Relaxed structures: Zr3TiO6Te2

Biaxial strain was applied to Zr3TiO6Te2 in the (010) plane. Positive strain is tensile. Indices refer to the conventional cell of the ordered crystal (Pm). The atoms and the rest of the lattice relaxed, so that the only stress is the imposed one.

Zr3TiO6Te2 (Pm), -0.8% biaxial strain in the (010) plane, relaxed in r2SCAN (VASP):
{"group": "Pm", "cell": {"a": 6.096, "b": 3.628, "c": 9.052, "beta": 95.21}, "sites": [["O", "1a", 0.1019, 0, 0.7441], ["O", "1a", 0.4229, 0, 0.1554], ["O", "1a", 0.5541, 0, 0.721], ["O", "1a", 0.7102, 0, 0.3643], ["O", "1b", 0.3548, 0.5, 0.9038], ["O", "1b", 0.7002, 0.5, 0.5792], ["Te", "1b", 0.187, 0.5, 0.4458], ["Te", "1b", 0.8765, 0.5, 0.0462], ["Ti", "1b", 0.4441, 0.5, 0.7071], ["Zr", "1a", 0.2165, 0, 0.9666], ["Zr", "1a", 0.8515, 0, 0.5908], ["Zr", "1b", 0.5803, 0.5, 0.2757]]}

Zr3TiO6Te2 (Pm), -0.8% biaxial strain in the (010) plane, relaxed in PBE (VASP):
{"group": "Pm", "cell": {"a": 6.178, "b": 3.636, "c": 9.133, "beta": 95.3}, "sites": [["O", "1a", 0.0898, 0, 0.7468], ["O", "1a", 0.4228, 0, 0.1525], ["O", "1a", 0.5532, 0, 0.7205], ["O", "1a", 0.7064, 0, 0.3627], ["O", "1b", 0.3545, 0.5, 0.9021], ["O", "1b", 0.7047, 0.5, 0.5829], ["Te", "1b", 0.1908, 0.5, 0.4486], ["Te", "1b", 0.8836, 0.5, 0.0532], ["Ti", "1b", 0.4502, 0.5, 0.7075], ["Zr", "1a", 0.2151, 0, 0.9638], ["Zr", "1a", 0.852, 0, 0.5886], ["Zr", "1b", 0.5767, 0.5, 0.2707]]}

Zr3TiO6Te2 (Pm), +0.8% biaxial strain in the (010) plane, relaxed in r2SCAN (VASP):
{"group": "Pm", "cell": {"a": 6.195, "b": 3.616, "c": 9.198, "beta": 95.21}, "sites": [["O", "1a", 0.0835, 0, 0.7482], ["O", "1a", 0.4239, 0, 0.1485], ["O", "1a", 0.5518, 0, 0.7216], ["O", "1a", 0.6979, 0, 0.3641], ["O", "1b", 0.3533, 0.5, 0.8993], ["O", "1b", 0.7109, 0.5, 0.5905], ["Te", "1b", 0.1968, 0.5, 0.4532], ["Te", "1b", 0.8878, 0.5, 0.0558], ["Ti", "1b", 0.4557, 0.5, 0.7082], ["Zr", "1a", 0.2131, 0, 0.9599], ["Zr", "1a", 0.8541, 0, 0.5868], ["Zr", "1b", 0.5712, 0.5, 0.2638]]}

Zr3TiO6Te2 (Pm), +0.8% biaxial strain in the (010) plane, relaxed in PBE (VASP):
{"group": "Pm", "cell": {"a": 6.278, "b": 3.618, "c": 9.281, "beta": 95.3}, "sites": [["O", "1a", 0.0714, 0, 0.7513], ["O", "1a", 0.4229, 0, 0.1467], ["O", "1a", 0.5534, 0, 0.7221], ["O", "1a", 0.6967, 0, 0.3617], ["O", "1b", 0.351, 0.5, 0.8971], ["O", "1b", 0.7135, 0.5, 0.5901], ["Te", "1b", 0.2007, 0.5, 0.4564], ["Te", "1b", 0.8919, 0.5, 0.061], ["Ti", "1b", 0.4617, 0.5, 0.7091], ["Zr", "1a", 0.2111, 0, 0.9585], ["Zr", "1a", 0.8558, 0, 0.5848], ["Zr", "1b", 0.5701, 0.5, 0.2612]]}

Zr3TiO6Te2 (Pm), +1.6% biaxial strain in the (010) plane, relaxed in r2SCAN (VASP):
{"group": "Pm", "cell": {"a": 6.244, "b": 3.606, "c": 9.271, "beta": 95.21}, "sites": [["O", "1a", 0.0739, 0, 0.7508], ["O", "1a", 0.4234, 0, 0.1464], ["O", "1a", 0.5528, 0, 0.7224], ["O", "1a", 0.695, 0, 0.3631], ["O", "1b", 0.3512, 0.5, 0.8965], ["O", "1b", 0.7139, 0.5, 0.5917], ["Te", "1b", 0.2011, 0.5, 0.4571], ["Te", "1b", 0.8907, 0.5, 0.059], ["Ti", "1b", 0.4614, 0.5, 0.709], ["Zr", "1a", 0.2112, 0, 0.9581], ["Zr", "1a", 0.8562, 0, 0.5852], ["Zr", "1b", 0.5694, 0.5, 0.2608]]}

Zr3TiO6Te2 (Pm), +1.6% biaxial strain in the (010) plane, relaxed in PBE (VASP):
{"group": "Pm", "cell": {"a": 6.328, "b": 3.605, "c": 9.354, "beta": 95.3}, "sites": [["O", "1a", 0.0629, 0, 0.7536], ["O", "1a", 0.4237, 0, 0.1441], ["O", "1a", 0.5541, 0, 0.7229], ["O", "1a", 0.6933, 0, 0.3611], ["O", "1b", 0.3488, 0.5, 0.8939], ["O", "1b", 0.7149, 0.5, 0.5905], ["Te", "1b", 0.2031, 0.5, 0.4591], ["Te", "1b", 0.8973, 0.5, 0.0659], ["Ti", "1b", 0.465, 0.5, 0.7089], ["Zr", "1a", 0.2102, 0, 0.9569], ["Zr", "1a", 0.8575, 0, 0.5841], ["Zr", "1b", 0.5692, 0.5, 0.2589]]}

Zr3TiO6Te2 (Pm), +1.6% biaxial strain in the (010) plane, other dimensions held, relaxed in r2SCAN (VASP):
{"group": "Pm", "cell": {"a": 6.244, "b": 3.623, "c": 9.271, "beta": 95.21}, "sites": [["O", "1a", 0.0717, 0, 0.7513], ["O", "1a", 0.4243, 0, 0.1458], ["O", "1a", 0.5512, 0, 0.7214], ["O", "1a", 0.6939, 0, 0.3633], ["O", "1b", 0.3506, 0.5, 0.8958], ["O", "1b", 0.7153, 0.5, 0.5929], ["Te", "1b", 0.2014, 0.5, 0.4578], ["Te", "1b", 0.8924, 0.5, 0.0599], ["Ti", "1b", 0.4627, 0.5, 0.7089], ["Zr", "1a", 0.2118, 0, 0.9575], ["Zr", "1a", 0.8554, 0, 0.5851], ["Zr", "1b", 0.5694, 0.5, 0.2604]]}

Zr3TiO6Te2 (Pm), +1.6% biaxial strain in the (010) plane, other dimensions held, relaxed in PBE (VASP):
{"group": "Pm", "cell": {"a": 6.328, "b": 3.628, "c": 9.354, "beta": 95.3}, "sites": [["O", "1a", 0.0603, 0, 0.7544], ["O", "1a", 0.4254, 0, 0.1433], ["O", "1a", 0.5505, 0, 0.7207], ["O", "1a", 0.6921, 0, 0.3616], ["O", "1b", 0.3482, 0.5, 0.893], ["O", "1b", 0.7168, 0.5, 0.5925], ["Te", "1b", 0.2029, 0.5, 0.4597], ["Te", "1b", 0.9002, 0.5, 0.0673], ["Ti", "1b", 0.4657, 0.5, 0.7083], ["Zr", "1a", 0.2116, 0, 0.9563], ["Zr", "1a", 0.8564, 0, 0.5843], ["Zr", "1b", 0.5701, 0.5, 0.2584]]}
